Relaxed structures: HfV

Hydrostatic pressure was applied to HfV. The atoms and the lattice relaxed at each pressure.

HfV (P-6m2), spin-polarized, unstable to distortion according to a learned potential, relaxed in PBEsol (GPAW):
{"group": "P-6m2", "cell": {"a": 3.032, "c": 4.488}, "sites": [["Hf", "1d", "1/3", "2/3", 0.5], ["V", "1a", 0, 0, 0]]}

HfV (P-6m2), at 5 GPa, spin-polarized, relaxed in PBEsol (GPAW):
{"group": "P-6m2", "cell": {"a": 2.982, "c": 4.466}, "sites": [["Hf", "1d", "1/3", "2/3", 0.5], ["V", "1a", 0, 0, 0]]}

HfV (P-6m2), at 10 GPa, spin-polarized, relaxed in PBEsol (GPAW):
{"group": "P-6m2", "cell": {"a": 2.939, "c": 4.446}, "sites": [["Hf", "1d", "1/3", "2/3", 0.5], ["V", "1a", 0, 0, 0]]}

HfV (P-6m2), at 20 GPa, spin-polarized, relaxed in PBEsol (GPAW):
{"group": "P-6m2", "cell": {"a": 2.824, "c": 4.517}, "sites": [["Hf", "1d", "1/3", "2/3", 0.5], ["V", "1a", 0, 0, 0]]}
